Crystal record: Cu5Bi (C2/m)

Cu5Bi was modelled from Ag5In (C2/m) by replacing Ag by Cu, then replacing In by Bi.

The geometry is from PBEsol (our DFT code, 420 eV cutoff) under symmetry constraints. Single-point runs followed with the hybrid sX-LDA (VASP). Values from the machine-learned potential PET-MAD-S 1.6 follow a separate relaxation.

Computing times, on virtual CPUs of a shared AMD EPYC server
Method | k-points | One run
PBEsol (our DFT code) | 10×10×9 | 84 s on 1 CPU
r2SCAN (our DFT code) | 10×10×9 | 85 s on 1 CPU
mTASK (VASP) | 10×10×9 | not given
sX-LDA (VASP) | 8×8×8 | not given
PET-MAD-S 1.6 | n/a | under 1 s on 1 CPU
One run is the wall time to compute the 6-atom cell from scratch, at fixed geometry with those k-points, plus any analysis of its bands, orbitals and charges, which differs between methods. sX-LDA (VASP) takes its exact exchange from every second k-point along each axis.

PBEsol: This metal's shear constants change too much with the k-mesh or smearing to give. sX-LDA tends to make a metal's bands too wide and its moments too large, so a GGA is often nearer to measurement. sX-LDA is the LDA with full exact exchange under Thomas-Fermi (exponential) screening. This is VASP's form of it, with one range for all crystals, so its errors needn't be those of other published forms. The density of states is a broadened average over interpolated bands, and can be 20% or more from the value at the Fermi level itself.

The crystal is monoclinic (C2/m). Its primitive cell in POSCAR format:
Cu5Bi
1.0
-2.7301 -4.119 0.1297
4.9372 0.2084 0.1297
-0.5674 1.0053 4.1967
Cu Bi
5 1
Direct
0 0 0
0.6956 0.3044 0
0.3044 0.6956 0
0.8288 0.1712 0.5
0.1712 0.8288 0.5
0.5 0.5 0.5

At 0 K, PBEsol finds it unstable, with imaginary vibration at the zone centre (down to 33i cm⁻¹). In PBEsol it is unstable against its elements.

Property | PBEsol | sX-LDA | PET-MAD-S 1.6
Formation energy (eV/atom) | 0.207 | n/a | 0.226
Volume per atom (Å³) | 14.05 | n/a | 14.40
Bulk modulus (GPa) | 116 | n/a | 97
Density of states at E_F (states/eV per atom) | 0.30 | 0.19 | n/a
Highest phonon at Γ (cm⁻¹) | 217 | n/a | 204

It has no band gap in PBEsol. It has none in sX-LDA either. The hybrid HSE06 in our DFT code has no result, as its relaxation didn't settle in 14 steps.